Relaxed structures: CdS

Biaxial strain was applied to CdS in the (10-10) plane. Positive strain is tensile. The atoms and the rest of the lattice relaxed, so that the only stress is the imposed one.

CdS (P63mc), +0.5% biaxial strain in the (10-10) plane, relaxed in PBEsol (VASP):
{"group": "Cmc2_1", "cell": {"a": 4.147, "b": 7.107, "c": 27.056}, "sites": [["Cd", "4a", 0, 0.0001, 0.9999], ["Cd", "4a", 0, 0.3315, 0.2498], ["Cd", "4a", 0, 0.3342, 0.8749], ["Cd", "4a", 0, 0.3348, 0.6249], ["S", "4a", 0, 0.0007, 0.4063], ["S", "4a", 0, 0.3302, 0.1563], ["S", "4a", 0, 0.3337, 0.7813], ["S", "4a", 0, 0.3349, 0.5314]]}

CdS (P63mc), +1.5% biaxial strain in the (10-10) plane, relaxed in PBEsol (VASP):
{"group": "Cmc2_1", "cell": {"a": 4.188, "b": 7.027, "c": 27.325}, "sites": [["Cd", "4a", 0, 0.0011, 0.4996], ["Cd", "4a", 0, 0.3252, 0.2495], ["Cd", "4a", 0, 0.3367, 0.8746], ["Cd", "4a", 0, 0.3405, 0.6246], ["S", "4a", 0, 0.0016, 0.4066], ["S", "4a", 0, 0.3211, 0.1565], ["S", "4a", 0, 0.3366, 0.7816], ["S", "4a", 0, 0.3395, 0.5316]]}

CdS (P63mc), +1.5% biaxial strain in the (10-10) plane, other dimensions held, relaxed in PBEsol (VASP):
{"group": "Cmc2_1", "cell": {"a": 4.188, "b": 7.146, "c": 27.325}, "sites": [["Cd", "4a", 0, 0.0003, 0.4999], ["Cd", "4a", 0, 0.3303, 0.2498], ["Cd", "4a", 0, 0.3346, 0.8748], ["Cd", "4a", 0, 0.336, 0.6249], ["S", "4a", 0, 0.0009, 0.4064], ["S", "4a", 0, 0.3284, 0.1563], ["S", "4a", 0, 0.3343, 0.7814], ["S", "4a", 0, 0.3358, 0.5314]]}
